Tetragonal BaCaCu from first principles

This crystal was modelled from BaCaZn (I4mm) by replacing Zn by Cu.

Our DFT code relaxed the cell in r2SCAN, with our DFT code's soft PAW datasets, plane waves to 500 eV, Gaussian smearing of 0.1 eV. A copy was also relaxed with PBEsol (our DFT code).

Computing times, on virtual CPUs of a shared AMD EPYC server
Method | k-points | One run
r2SCAN (our DFT code) | 9×9×9 | 49 s on 1 CPU
PBEsol (our DFT code) | 9×9×9 | 29 s on 1 CPU
r2SCAN+SOC (VASP) | 9×9×9 | not given
rMS-RPBEl (VASP) | 9×9×9 | not given
HSE06 (our DFT code) | 7×7×7 | 70 s on 2 CPUs
HISS+SOC (our DFT code) | 7×7×7 | 2.3 min on 8 CPUs
One run is the wall time to compute the 3-atom cell from scratch, at fixed geometry with those k-points, plus any analysis of its bands, orbitals and charges, which differs between methods.

The plasma energy is the unscreened one, from the bands' slopes on the Fermi surface, which was sampled on a fine grid of its own, and not on the k-mesh. It is not the plasmon's energy, which is shifted by transitions between bands. Among metals that have been measured, Drude fits to optical data mostly come within 10% of such values for simple and noble metals. They are up to about 40% lower for transition metals and their compounds, and lower still for strongly correlated ones. The mean over directions is a root mean square. The resistivity is only the part that phonons cause in a perfect, ordered crystal, by the Boltzmann equation with harmonic phonons and no thermal expansion. In tests, half of 74 compounds measured 1.1 to 2 times r2SCAN's value, or 1.2 to 2.1 times PBEsol's, in part from their defects. A quarter measured more, carbides often several times as much, and a few about a third less than was computed. The mean over directions is the inverse of the mean conductivity, and is near a polycrystal's value.

The crystal is tetragonal (I4mm). Its primitive cell in POSCAR format:
BaCaCu
1.0
0 -3.7909 0
-3.7909 0 0
1.8954 -1.8954 -7.0788
Ca Cu Ba
1 1 1
Direct
0.2625 0.7375 0.4751
0.6534 0.3466 0.6933
0.0085 0.9915 0.9831

At 0 K, r2SCAN finds no imaginary vibration in a supercell of 192 atoms. In r2SCAN it is unstable against its elements.

Property | Method and value
Formation energy (eV/atom) | r2SCAN gives 0.045, PBEsol gives 0.041
Volume per atom (Å³) | r2SCAN gives 33.91, PBEsol gives 31.73
Resistivity from phonons at 300 K (mean over directions), in μΩ cm | r2SCAN gives 41.1, PBEsol gives 43.8
Drude plasma energy (mean over directions), in eV | r2SCAN gives 3.60, PBEsol gives 3.57

It has no band gap in r2SCAN. It has none in HSE06 or HISS+SOC either.